Relaxed structures from a DFT study of Gd on Y's site in Y2O3 (Ia-3)

They can include metastable forms and reference structures, such as a clean host or a free molecule. Learned potentials proposed many of the starting structures, and made any amorphous part.

A periodic cell (GdO48Y31, charge +2), relaxed in DD-RSH-CAM:
80
Lattice="0 0 -10.6087 0 10.6087 0 10.6087 0 0" pbc="T T T"
Y 7.965 7.617 -10.607
O 3.878 1.405 -9.607
O 6.786 3.924 -9.557
O 9.173 9.225 -9.556
O 1.479 6.834 -9.511
O 9.498 1.536 -9.265
O 4.19 9.074 -9.269
O 1.042 3.867 -9.246
O 6.362 6.792 -9.223
O 6.674 1.039 -9.118
O 3.919 4.275 -9.136
O 9.229 6.345 -9.107
O 1.046 10.125 -8.497
Y 5.321 2.688 -8.317
Y 10.516 7.89 -8.22
Gd 3.212 0.001 -7.956
Y 2.306 5.304 -7.956
Y 7.6 5.306 -7.956
Y 8.301 10.607 -7.956
Y 10.518 2.718 -7.691
Y 5.322 7.922 -7.595
O 1.046 0.481 -7.415
O 9.228 4.262 -6.806
O 3.919 6.335 -6.777
O 6.673 9.571 -6.792
O 6.362 3.816 -6.689
O 1.043 6.742 -6.666
O 4.192 1.534 -6.643
O 9.499 9.074 -6.645
O 9.172 1.384 -6.357
O 1.479 3.776 -6.399
O 6.784 6.684 -6.354
O 3.877 9.203 -6.305
Y 7.966 2.992 -5.303
Y 0.009 5.28 -5.285
Y 5.333 5.307 -5.304
Y 2.669 7.592 -5.283
Y 7.94 8.273 -5.293
Y 10.533 10.526 -5.258
Y 5.341 10.601 -5.258
Y 2.756 2.405 -5.184
O 6.817 1.378 -4.25
O 3.847 3.941 -4.228
O 9.154 6.678 -4.247
O 1.477 9.215 -4.234
O 1.08 1.47 -4.034
O 9.571 3.812 -3.927
O 4.28 6.781 -3.924
O 6.376 9.133 -3.918
O 3.951 1.076 -3.774
O 6.708 4.254 -3.821
O 1.401 6.338 -3.812
O 9.243 9.545 -3.802
Y 5.356 2.661 -2.967
Y 0.019 7.931 -2.977
Y 2.318 -0.001 -2.652
Y 7.625 0.001 -2.652
Y 3.021 5.305 -2.651
Y 8.317 5.304 -2.651
Y 0.016 2.677 -2.325
Y 5.354 7.949 -2.336
O 9.243 1.062 -1.501
O 1.401 4.269 -1.493
O 6.708 6.356 -1.482
O 3.951 9.534 -1.528
O 6.375 1.475 -1.385
O 4.279 3.827 -1.38
O 9.57 6.797 -1.376
O 1.079 9.141 -1.268
O 1.478 1.394 -1.071
O 9.155 3.931 -1.054
O 3.849 6.667 -1.074
O 6.818 9.231 -1.054
Y 2.755 8.203 -0.121
Y 5.342 0.006 -0.043
Y 10.534 0.085 -0.044
Y 7.94 2.335 -0.011
Y 2.668 3.018 -0.017
Y 0.012 5.33 -0.02
Y 5.333 5.3 0

A periodic cell (GdO48Y31), relaxed in DD-RSH-CAM:
80
Lattice="0 0 -10.6087 0 10.6087 0 10.6087 0 0" pbc="T T T"
O 3.85 1.401 -9.592
O 6.789 3.921 -9.567
O 1.48 6.682 -9.567
O 9.113 9.222 -9.564
O 4.274 9.091 -9.254
O 9.562 1.481 -9.228
O 1.047 3.82 -9.226
O 6.356 6.782 -9.227
O 1.349 9.537 -9.16
O 6.689 1.045 -9.13
O 3.921 4.259 -9.129
O 9.222 6.345 -9.131
Y 5.313 2.658 -8.311
Y 10.597 7.947 -8.312
Gd 2.993 0 -7.958
Y 8.306 0.001 -7.959
Y 2.3 5.305 -7.959
Y 7.605 5.303 -7.959
Y 10.595 2.663 -7.606
Y 5.311 7.95 -7.607
O 1.349 1.074 -6.759
O 9.222 4.265 -6.784
O 3.922 6.347 -6.789
O 6.689 9.563 -6.79
O 4.272 1.519 -6.665
O 6.353 3.828 -6.69
O 1.046 6.79 -6.691
O 9.559 9.127 -6.69
O 9.113 1.387 -6.351
O 1.48 3.927 -6.351
O 6.79 6.688 -6.353
O 3.85 9.207 -6.326
Y 5.311 0.008 -5.3
Y 10.594 0.005 -5.296
Y 2.646 2.312 -5.292
Y 7.954 3.009 -5.305
Y -0.001 5.307 -5.305
Y 5.306 5.306 -5.305
Y 2.653 7.599 -5.302
Y 7.954 8.308 -5.305
O 6.79 1.388 -4.254
O 3.822 3.925 -4.257
O 9.124 6.689 -4.261
O 1.479 9.226 -4.265
O 1.042 1.483 -3.913
O 9.562 3.823 -3.921
O 4.259 6.785 -3.92
O 6.351 9.129 -3.922
O 3.92 1.049 -3.818
O 6.687 4.259 -3.821
O 1.382 6.351 -3.822
O 9.22 9.56 -3.82
Y 5.304 2.655 -3.004
Y 10.605 7.955 -3.009
Y 2.299 0 -2.655
Y 7.604 -0.001 -2.653
Y 3.002 5.304 -2.655
Y 8.307 5.306 -2.656
Y 10.607 2.654 -2.3
Y 5.306 7.956 -2.305
O 9.22 1.05 -1.49
O 1.382 4.259 -1.486
O 6.687 6.349 -1.486
O 3.92 9.559 -1.491
O 6.353 1.484 -1.388
O 4.259 3.826 -1.387
O 9.562 6.785 -1.387
O 1.042 9.125 -1.396
O 3.822 6.684 -1.054
O 6.791 9.221 -1.054
O 1.48 1.381 -1.043
O 9.123 3.921 -1.05
Y 7.957 2.299 -0.002
Y 2.652 3.01 -0.008
Y 5.305 5.306 -0.002
Y 10.607 5.301 -0.002
Y 7.955 7.601 -0.006
Y 2.647 8.297 -0.016
Y 5.312 10.603 -0.012
Y 10.593 10.603 -0.014

A periodic cell (GdO48Y31, charge -1, net moment 1 μB), relaxed in DD-RSH-CAM:
80
Lattice="0 0 -10.6087 0 10.6087 0 10.6087 0 0" pbc="T T T"
Y 0.063 0.063 -10.552
Y 2.586 2.95 -10.539
O 3.953 1.409 -9.655
O 6.785 3.924 -9.577
O 1.48 6.685 -9.585
O 9.12 9.231 -9.556
O 4.266 9.108 -9.266
O 9.496 1.496 -9.228
O 0.99 3.923 -9.224
O 6.345 6.788 -9.234
O 6.698 1.031 -9.137
O 3.905 4.252 -9.118
O 9.21 6.36 -9.144
O 1.363 9.466 -9.145
Y 5.322 2.653 -8.334
Y 10.596 7.946 -8.317
Y 8.301 -0.001 -7.965
Gd 2.939 0.087 -8.044
Y 2.286 5.312 -7.97
Y 7.609 5.301 -7.969
Y 0.076 2.587 -7.664
Y 5.282 7.968 -7.616
O 9.23 4.265 -6.805
O 3.918 6.351 -6.792
O 6.681 9.557 -6.799
O 1.368 1.014 -6.662
O 4.265 1.528 -6.693
O 6.361 3.829 -6.702
O 1.041 6.782 -6.692
O 9.552 9.112 -6.685
O 9.127 1.372 -6.361
O 1.5 3.909 -6.363
O 6.782 6.689 -6.362
O 3.828 9.215 -6.332
Y 5.294 0.003 -5.328
Y 2.644 2.294 -5.291
Y 7.972 3 -5.339
Y 0.001 5.284 -5.327
Y 5.301 5.298 -5.316
Y 2.65 7.603 -5.312
Y 7.949 8.301 -5.312
Y 10.593 10.606 -5.287
O 6.798 1.382 -4.273
O 3.825 3.919 -4.258
O 9.125 6.68 -4.275
O 1.474 9.21 -4.256
O 1.034 1.48 -3.909
O 9.559 3.816 -3.936
O 4.257 6.777 -3.928
O 6.345 9.126 -3.936
O 3.925 1.042 -3.829
O 6.69 4.254 -3.836
O 1.382 6.338 -3.821
O 9.214 9.542 -3.813
Y 5.303 2.647 -3.007
Y 0 7.954 -3.004
Y 8.303 5.304 -2.668
Y 2.301 10.602 -2.662
Y 7.617 10.607 -2.661
Y 3.001 5.275 -2.643
Y 0.001 2.65 -2.311
Y 5.307 7.947 -2.319
O 9.235 1.057 -1.486
O 1.373 4.252 -1.48
O 6.681 6.34 -1.492
O 3.931 9.546 -1.51
O 6.369 1.473 -1.408
O 4.266 3.812 -1.389
O 9.545 6.798 -1.402
O 1.06 9.127 -1.391
O 1.497 1.385 -1.117
O 9.111 3.928 -1.066
O 3.818 6.675 -1.064
O 6.804 9.212 -1.078
Y 7.956 2.298 -0.012
Y 5.284 5.289 -0.008
Y 10.602 5.316 -0.015
Y 7.955 7.611 -0.009
Y 2.648 8.288 -0.018
Y 5.329 10.595 -0.023

A periodic cell (GdO48Y31, charge -2), relaxed in DD-RSH-CAM:
80
Lattice="0 0 -10.6087 0 10.6087 0 10.6087 0 0" pbc="T T T"
Y 0.112 0.11 -10.504
Y 2.518 2.898 -10.458
O 4.005 1.425 -9.707
O 6.781 3.926 -9.576
O 1.485 6.687 -9.587
O 9.121 9.236 -9.539
O 4.265 9.116 -9.269
O 9.452 1.507 -9.225
O 0.932 3.985 -9.206
O 6.336 6.796 -9.234
O 6.697 1.029 -9.132
O 3.892 4.263 -9.127
O 9.201 6.367 -9.15
O 1.372 9.428 -9.133
Y 5.31 2.655 -8.344
Y 10.592 7.944 -8.314
Gd 2.894 0.162 -8.106
Y 8.299 0.001 -7.963
Y 2.275 5.303 -7.967
Y 7.604 5.309 -7.966
Y 0.159 2.519 -7.717
Y 5.266 7.981 -7.61
O 9.203 4.304 -6.789
O 3.912 6.345 -6.794
O 6.681 9.557 -6.799
O 4.276 1.514 -6.706
O 6.354 3.828 -6.709
O 1.042 6.78 -6.69
O 9.551 9.106 -6.675
O 1.393 0.958 -6.608
O 9.135 1.366 -6.362
O 1.492 3.896 -6.353
O 6.771 6.693 -6.358
O 3.844 9.187 -6.289
Y 7.985 3.004 -5.355
Y 2.649 2.282 -5.302
Y 5.295 5.292 -5.323
Y 10.601 5.276 -5.338
Y 2.653 7.597 -5.303
Y 7.948 8.298 -5.312
Y 5.283 10.601 -5.336
Y 10.587 10.607 -5.274
O 6.805 1.38 -4.281
O 3.824 3.912 -4.263
O 9.122 6.682 -4.269
O 1.467 9.2 -4.252
O 1.032 1.484 -3.909
O 9.558 3.816 -3.937
O 4.261 6.765 -3.922
O 6.352 9.122 -3.933
O 3.928 1.042 -3.831
O 6.694 4.258 -3.848
O 1.381 6.329 -3.813
O 9.213 9.531 -3.8
Y 5.311 2.65 -3.011
Y 0.009 7.954 -2.995
Y 7.626 0.007 -2.662
Y 8.299 5.304 -2.67
Y 2.304 10.595 -2.667
Y 3.006 5.26 -2.63
Y 0.001 2.651 -2.314
Y 5.306 7.945 -2.321
O 9.239 1.074 -1.485
O 1.366 4.252 -1.474
O 6.683 6.347 -1.496
O 3.941 9.545 -1.516
O 6.373 1.465 -1.416
O 4.305 3.828 -1.416
O 9.533 6.814 -1.404
O 1.077 9.127 -1.387
O 1.507 1.389 -1.162
O 9.105 3.939 -1.068
O 3.817 6.675 -1.064
O 6.817 9.211 -1.089
Y 7.95 2.302 -0.02
Y 5.276 5.279 -0.016
Y 10.602 5.335 -0.025
Y 7.953 7.622 -0.001
Y 2.65 8.288 -0.016
Y 5.342 10.586 -0.02

A periodic cell (GdO48Y31, charge +1, net moment 1 μB), relaxed in DD-RSH-CAM:
80
Lattice="0 0 -10.6087 0 10.6087 0 10.6087 0 0" pbc="T T T"
Y 7.968 2.315 -10.605
Y 5.298 5.303 -10.606
O 3.832 1.348 -9.569
O 6.793 3.933 -9.555
O 1.463 6.673 -9.576
O 9.137 9.23 -9.562
O 4.335 8.947 -9.302
O 9.562 1.49 -9.226
O 1.041 3.818 -9.225
O 6.316 6.83 -9.215
O 1.427 9.521 -9.173
O 6.679 1.047 -9.142
O 3.916 4.245 -9.127
O 9.207 6.357 -9.122
Y 5.309 2.667 -8.303
Y 10.601 7.947 -8.311
Y 8.308 0.001 -7.959
Y 2.298 5.294 -7.955
Y 7.61 5.297 -7.951
Gd 2.924 0.072 -7.901
Y 10.586 2.679 -7.606
Y 5.364 7.886 -7.496
O 1.357 1.078 -6.772
O 9.216 4.267 -6.791
O 3.925 6.328 -6.765
O 6.697 9.559 -6.773
O 4.253 1.525 -6.659
O 6.356 3.819 -6.685
O 1.053 6.79 -6.697
O 9.572 9.134 -6.69
O 9.115 1.393 -6.354
O 3.835 9.215 -6.42
O 1.473 3.927 -6.346
O 6.803 6.675 -6.326
Y 5.312 0.014 -5.294
Y 10.585 0.012 -5.29
Y 2.646 2.335 -5.277
Y 7.957 3.008 -5.298
Y 5.301 5.285 -5.284
Y 10.602 5.311 -5.306
Y 2.646 7.601 -5.302
Y 7.973 8.319 -5.294
O 6.787 1.386 -4.258
O 9.124 6.696 -4.255
O 1.486 9.237 -4.281
O 3.817 3.926 -4.241
O 1.044 1.492 -3.917
O 9.561 3.829 -3.92
O 4.257 6.792 -3.921
O 6.351 9.133 -3.921
O 3.92 1.05 -3.811
O 6.684 4.256 -3.812
O 1.385 6.356 -3.828
O 9.221 9.568 -3.822
Y 5.303 2.664 -3.005
Y 10.601 7.95 -3.022
Y 2.297 0.01 -2.667
Y 7.611 0.005 -2.663
Y 2.996 5.307 -2.65
Y 8.302 5.313 -2.648
Y 10.605 2.662 -2.301
Y 5.298 7.963 -2.307
O 9.222 1.053 -1.484
O 1.382 4.259 -1.478
O 6.68 6.368 -1.473
O 3.903 9.559 -1.462
O 6.356 1.505 -1.394
O 4.254 3.82 -1.378
O 9.56 6.797 -1.386
O 1.016 9.13 -1.415
O 3.812 6.686 -1.052
O 1.482 1.381 -1.048
O 9.119 3.924 -1.049
O 6.776 9.246 -1.044
Y 5.335 0.089 -0.089
Y 2.547 8.254 -0.106
Y 10.593 0.014 -0.011
Y 2.642 3.005 -0.004
Y 10.591 5.299 -0.001
Y 7.957 7.618 0
